Relaxed structures: IrRhNi2

In IrRhNi2, one Ir atom in 9 was replaced by Pd, Pt or Au. All runs used one cell of 36 atoms, in which the atoms and the lattice relaxed.

IrRhNi2 (I-4m2), relaxed in PBEsol (our DFT code):
{"group": "I-4m2", "cell": {"a": 3.612, "c": 7.425}, "sites": [["Ir", "2c", 0, 0.5, 0.25], ["Ni", "2a", 0, 0, 0], ["Ni", "2d", 0, 0.5, 0.75], ["Rh", "2b", 0, 0, 0.5]]}

IrRhNi2 (I-4m2), relaxed in BEEF-vdW (VASP):
{"group": "I-4m2", "cell": {"a": 3.674, "c": 7.562}, "sites": [["Ir", "2c", 0, 0.5, 0.25], ["Ni", "2a", 0, 0, 0], ["Ni", "2d", 0, 0.5, 0.75], ["Rh", "2b", 0, 0, 0.5]]}

IrRhNi2 (I-4m2), relaxed in r2SCAN+rVV10 (our DFT code):
{"group": "I-4m2", "cell": {"a": 3.609, "c": 7.447}, "sites": [["Ir", "2c", 0, 0.5, 0.25], ["Ni", "2a", 0, 0, 0], ["Ni", "2d", 0, 0.5, 0.75], ["Rh", "2b", 0, 0, 0.5]]}

IrRhNi2 (I-4m2), relaxed in HSE06 (our DFT code):
{"group": "I-4m2", "cell": {"a": 3.596, "c": 7.499}, "sites": [["Ir", "2c", 0, 0.5, 0.25], ["Ni", "2a", 0, 0, 0], ["Ni", "2d", 0, 0.5, 0.75], ["Rh", "2b", 0, 0, 0.5]]}

Pd substituting for Ir in IrRhNi2 (I-4m2), 1 in 9, relaxed in r2SCAN (our DFT code):
{"group": "I-4m2", "cell": {"a": 10.87, "c": 7.476}, "sites": [["Ir", "8g", 0.1665, 0.1665, 0.5], ["Ir", "8i", 0, 0.3313, 0.9997], ["Ni", "2b", 0, 0, 0.5], ["Ni", "2c", 0, 0.5, 0.25], ["Ni", "8g", 0.1679, 0.1679, 0], ["Ni", "8h", 0.1667, 0.3333, 0.75], ["Ni", "8i", 0, 0.1674, 0.2531], ["Ni", "8i", 0, 0.3341, 0.5001], ["Pd", "2a", 0, 0, 0], ["Rh", "2d", 0, 0.5, 0.75], ["Rh", "8h", 0.1666, 0.3334, 0.25], ["Rh", "8i", 0, 0.1692, 0.7473]]}

Pd substituting for Ir in IrRhNi2 (I-4m2), 1 in 9, relaxed in PBEsol (our DFT code):
{"group": "I-4m2", "cell": {"a": 10.841, "c": 7.429}, "sites": [["Ir", "8h", 0.1666, 0.3334, 0.25], ["Ir", "8i", 0, 0.1685, 0.7498], ["Ni", "2a", 0, 0, 0], ["Ni", "2c", 0, 0.5, 0.25], ["Ni", "8g", 0.1667, 0.1667, 0.5], ["Ni", "8h", 0.1678, 0.3322, 0.75], ["Ni", "8i", 0, 0.1661, 0.25], ["Ni", "8i", 0, 0.3327, 0.0026], ["Pd", "2d", 0, 0.5, 0.75], ["Rh", "2b", 0, 0, 0.5], ["Rh", "8g", 0.1667, 0.1667, 0], ["Rh", "8i", 0, 0.331, 0.4974]]}

Pd substituting for Ir in IrRhNi2 (I-4m2), 1 in 9, relaxed in BEEF-vdW (VASP):
{"group": "I-4m2", "cell": {"a": 11.032, "c": 7.571}, "sites": [["Ir", "8g", 0.1666, 0.1666, 0.5], ["Ir", "8i", 0, 0.3314, 0.9997], ["Ni", "2b", 0, 0, 0.5], ["Ni", "2c", 0, 0.5, 0.25], ["Ni", "8g", 0.1679, 0.1679, 0], ["Ni", "8h", 0.1666, 0.3334, 0.75], ["Ni", "8i", 0, 0.1675, 0.2531], ["Ni", "8i", 0, 0.3342, 0.4999], ["Pd", "2a", 0, 0, 0], ["Rh", "2d", 0, 0.5, 0.75], ["Rh", "8h", 0.1666, 0.3334, 0.25], ["Rh", "8i", 0, 0.1693, 0.747]]}

Pd substituting for Ir in IrRhNi2 (I-4m2), 1 in 9, relaxed in r2SCAN+rVV10 (our DFT code):
{"group": "I-4m2", "cell": {"a": 10.832, "c": 7.453}, "sites": [["Ir", "8g", 0.1666, 0.1666, 0.5], ["Ir", "8i", 0, 0.3313, 0.9997], ["Ni", "2b", 0, 0, 0.5], ["Ni", "2c", 0, 0.5, 0.25], ["Ni", "8g", 0.1678, 0.1678, 0], ["Ni", "8h", 0.1667, 0.3333, 0.75], ["Ni", "8i", 0, 0.1674, 0.2529], ["Ni", "8i", 0, 0.334, 0.5001], ["Pd", "2a", 0, 0, 0], ["Rh", "2d", 0, 0.5, 0.75], ["Rh", "8h", 0.1666, 0.3334, 0.25], ["Rh", "8i", 0, 0.169, 0.7475]]}

Pd substituting for Ir in IrRhNi2 (I-4m2), 1 in 9, relaxed in HSE06 (our DFT code):
{"group": "I-4m2", "cell": {"a": 10.797, "c": 7.508}, "sites": [["Ir", "8g", 0.1662, 0.1662, 0.5], ["Ir", "8i", 0, 0.3308, 0.9995], ["Ni", "2b", 0, 0, 0.5], ["Ni", "2c", 0, 0.5, 0.25], ["Ni", "8g", 0.1681, 0.1681, 0], ["Ni", "8h", 0.1665, 0.3335, 0.75], ["Ni", "8i", 0, 0.1678, 0.2536], ["Ni", "8i", 0, 0.3343, 0.5], ["Pd", "2a", 0, 0, 0], ["Rh", "2d", 0, 0.5, 0.75], ["Rh", "8h", 0.1664, 0.3336, 0.25], ["Rh", "8i", 0, 0.1699, 0.7473]]}

Pt substituting for Ir in IrRhNi2 (I-4m2), 1 in 9, relaxed in r2SCAN (our DFT code):
{"group": "I-4m2", "cell": {"a": 10.876, "c": 7.474}, "sites": [["Ir", "8h", 0.1668, 0.3332, 0.25], ["Ir", "8i", 0, 0.1675, 0.7499], ["Ni", "2a", 0, 0, 0], ["Ni", "2c", 0, 0.5, 0.25], ["Ni", "8g", 0.1666, 0.1666, 0.5], ["Ni", "8h", 0.1678, 0.3322, 0.75], ["Ni", "8i", 0, 0.1665, 0.25], ["Ni", "8i", 0, 0.3329, 0.0021], ["Pt", "2d", 0, 0.5, 0.75], ["Rh", "2b", 0, 0, 0.5], ["Rh", "8g", 0.1666, 0.1666, 0], ["Rh", "8i", 0, 0.3312, 0.4977]]}

Pt substituting for Ir in IrRhNi2 (I-4m2), 1 in 9, relaxed in PBEsol (our DFT code):
{"group": "I-4m2", "cell": {"a": 10.847, "c": 7.428}, "sites": [["Ir", "8g", 0.1668, 0.1668, 0.5], ["Ir", "8i", 0, 0.3326, 0], ["Ni", "2b", 0, 0, 0.5], ["Ni", "2c", 0, 0.5, 0.25], ["Ni", "8g", 0.1677, 0.1677, 0], ["Ni", "8h", 0.1666, 0.3334, 0.75], ["Ni", "8i", 0, 0.167, 0.2518], ["Ni", "8i", 0, 0.3335, 0.4999], ["Pt", "2a", 0, 0, 0], ["Rh", "2d", 0, 0.5, 0.75], ["Rh", "8h", 0.1666, 0.3334, 0.25], ["Rh", "8i", 0, 0.1687, 0.7478]]}

Pt substituting for Ir in IrRhNi2 (I-4m2), 1 in 9, relaxed in BEEF-vdW (VASP):
{"group": "I-4m2", "cell": {"a": 11.037, "c": 7.568}, "sites": [["Ir", "8g", 0.1668, 0.1668, 0.5], ["Ir", "8i", 0, 0.3325, 0.9999], ["Ni", "2b", 0, 0, 0.5], ["Ni", "2c", 0, 0.5, 0.25], ["Ni", "8g", 0.1678, 0.1678, 0], ["Ni", "8h", 0.1666, 0.3334, 0.75], ["Ni", "8i", 0, 0.1671, 0.2521], ["Ni", "8i", 0, 0.3336, 0.4999], ["Pt", "2a", 0, 0, 0], ["Rh", "2d", 0, 0.5, 0.75], ["Rh", "8h", 0.1666, 0.3334, 0.25], ["Rh", "8i", 0, 0.1689, 0.7476]]}

Pt substituting for Ir in IrRhNi2 (I-4m2), 1 in 9, relaxed in r2SCAN+rVV10 (our DFT code):
{"group": "I-4m2", "cell": {"a": 10.839, "c": 7.451}, "sites": [["Ir", "8g", 0.1668, 0.1668, 0.5], ["Ir", "8i", 0, 0.3325, 0.9999], ["Ni", "2b", 0, 0, 0.5], ["Ni", "2c", 0, 0.5, 0.25], ["Ni", "8g", 0.1677, 0.1677, 0], ["Ni", "8h", 0.1666, 0.3334, 0.75], ["Ni", "8i", 0, 0.1671, 0.252], ["Ni", "8i", 0, 0.3335, 0.5], ["Pt", "2a", 0, 0, 0], ["Rh", "2d", 0, 0.5, 0.75], ["Rh", "8h", 0.1666, 0.3334, 0.25], ["Rh", "8i", 0, 0.1688, 0.7478]]}

Pt substituting for Ir in IrRhNi2 (I-4m2), 1 in 9, relaxed in HSE06 (our DFT code):
{"group": "I-4m2", "cell": {"a": 10.798, "c": 7.51}, "sites": [["Ir", "8g", 0.1667, 0.1667, 0.5], ["Ir", "8i", 0, 0.3323, 0.9998], ["Ni", "2b", 0, 0, 0.5], ["Ni", "2c", 0, 0.5, 0.25], ["Ni", "8g", 0.1679, 0.1679, 0], ["Ni", "8h", 0.1665, 0.3335, 0.75], ["Ni", "8i", 0, 0.1674, 0.2523], ["Ni", "8i", 0, 0.3336, 0.5001], ["Pt", "2a", 0, 0, 0], ["Rh", "2d", 0, 0.5, 0.75], ["Rh", "8h", 0.1664, 0.3336, 0.25], ["Rh", "8i", 0, 0.169, 0.7477]]}

Au substituting for Ir in IrRhNi2 (I-4m2), 1 in 9, relaxed in r2SCAN (our DFT code):
{"group": "I-4m2", "cell": {"a": 10.891, "c": 7.489}, "sites": [["Au", "2a", 0, 0, 0], ["Ir", "8g", 0.1667, 0.1667, 0.5], ["Ir", "8i", 0, 0.3313, 0.9997], ["Ni", "2b", 0, 0, 0.5], ["Ni", "2c", 0, 0.5, 0.25], ["Ni", "8g", 0.1689, 0.1689, 0], ["Ni", "8h", 0.1666, 0.3334, 0.75], ["Ni", "8i", 0, 0.1684, 0.2552], ["Ni", "8i", 0, 0.3348, 0.4992], ["Rh", "2d", 0, 0.5, 0.75], ["Rh", "8h", 0.1665, 0.3335, 0.25], ["Rh", "8i", 0, 0.1715, 0.7446]]}

Au substituting for Ir in IrRhNi2 (I-4m2), 1 in 9, relaxed in PBEsol (our DFT code):
{"group": "I-4m2", "cell": {"a": 10.86, "c": 7.443}, "sites": [["Au", "2d", 0, 0.5, 0.75], ["Ir", "8h", 0.1668, 0.3332, 0.25], ["Ir", "8i", 0, 0.1684, 0.7497], ["Ni", "2a", 0, 0, 0], ["Ni", "2c", 0, 0.5, 0.25], ["Ni", "8g", 0.1666, 0.1666, 0.5], ["Ni", "8h", 0.1687, 0.3313, 0.75], ["Ni", "8i", 0, 0.1654, 0.2491], ["Ni", "8i", 0, 0.3318, 0.0047], ["Rh", "2b", 0, 0, 0.5], ["Rh", "8g", 0.1666, 0.1666, 0], ["Rh", "8i", 0, 0.3288, 0.4947]]}

Au substituting for Ir in IrRhNi2 (I-4m2), 1 in 9, relaxed in BEEF-vdW (VASP):
{"group": "I-4m2", "cell": {"a": 11.054, "c": 7.585}, "sites": [["Au", "2d", 0, 0.5, 0.75], ["Ir", "8h", 0.1668, 0.3332, 0.25], ["Ir", "8i", 0, 0.1686, 0.7497], ["Ni", "2a", 0, 0, 0], ["Ni", "2c", 0, 0.5, 0.25], ["Ni", "8g", 0.1665, 0.1665, 0.5], ["Ni", "8h", 0.169, 0.331, 0.75], ["Ni", "8i", 0, 0.1651, 0.249], ["Ni", "8i", 0, 0.3316, 0.0052], ["Rh", "2b", 0, 0, 0.5], ["Rh", "8g", 0.1666, 0.1666, 0], ["Rh", "8i", 0, 0.3285, 0.4943]]}

Au substituting for Ir in IrRhNi2 (I-4m2), 1 in 9, relaxed in r2SCAN+rVV10 (our DFT code):
{"group": "I-4m2", "cell": {"a": 10.853, "c": 7.466}, "sites": [["Au", "2a", 0, 0, 0], ["Ir", "8g", 0.1667, 0.1667, 0.5], ["Ir", "8i", 0, 0.3313, 0.9997], ["Ni", "2b", 0, 0, 0.5], ["Ni", "2c", 0, 0.5, 0.25], ["Ni", "8g", 0.1688, 0.1688, 0], ["Ni", "8h", 0.1666, 0.3334, 0.75], ["Ni", "8i", 0, 0.1683, 0.255], ["Ni", "8i", 0, 0.3347, 0.4992], ["Rh", "2d", 0, 0.5, 0.75], ["Rh", "8h", 0.1665, 0.3335, 0.25], ["Rh", "8i", 0, 0.1713, 0.7448]]}

Au substituting for Ir in IrRhNi2 (I-4m2), 1 in 9, relaxed in HSE06 (our DFT code):
{"group": "I-4m2", "cell": {"a": 10.821, "c": 7.518}, "sites": [["Au", "2a", 0, 0, 0], ["Ir", "8g", 0.1662, 0.1662, 0.5], ["Ir", "8i", 0, 0.3306, 0.9995], ["Ni", "2b", 0, 0, 0.5], ["Ni", "2c", 0, 0.5, 0.25], ["Ni", "8g", 0.1691, 0.1691, 0], ["Ni", "8h", 0.1663, 0.3337, 0.75], ["Ni", "8i", 0, 0.1688, 0.2555], ["Ni", "8i", 0, 0.3349, 0.4992], ["Rh", "2d", 0, 0.5, 0.75], ["Rh", "8h", 0.1663, 0.3337, 0.25], ["Rh", "8i", 0, 0.1722, 0.7449]]}
